Relaxed structures: Cd5HgSTe5

In Cd5HgSTe5, every Cd atom was replaced by Mg, Zn or Pb. Each began in the structure of Cd5HgSTe5, and the atoms and the lattice relaxed within its symmetry.

Zn5HgSTe5 (Cm), held on the lattice of Cd5HgSTe5, relaxed in PBEsol (VASP):
{"group": "Cm", "cell": {"a": 16.73, "b": 4.516, "c": 10.739, "beta": 105.65}, "sites": [["Hg", "2a", 0.1127, 0.5, 0.7288], ["S", "2a", 0.4036, 0, 0.9341], ["Te", "2a", 0.0032, 0, 0.6534], ["Te", "2a", 0.0649, 0, 0.2585], ["Te", "2a", 0.1899, 0.5, 0.9997], ["Te", "2a", 0.2419, 0.5, 0.5939], ["Te", "2a", 0.3489, 0, 0.3135], ["Zn", "2a", 0.0383, 0.5, 0.1018], ["Zn", "2a", 0.2252, 0, 0.4383], ["Zn", "2a", 0.2907, 0, 0.0453], ["Zn", "2a", 0.3891, 0.5, 0.7946], ["Zn", "2a", 0.4415, 0.5, 0.3882]]}
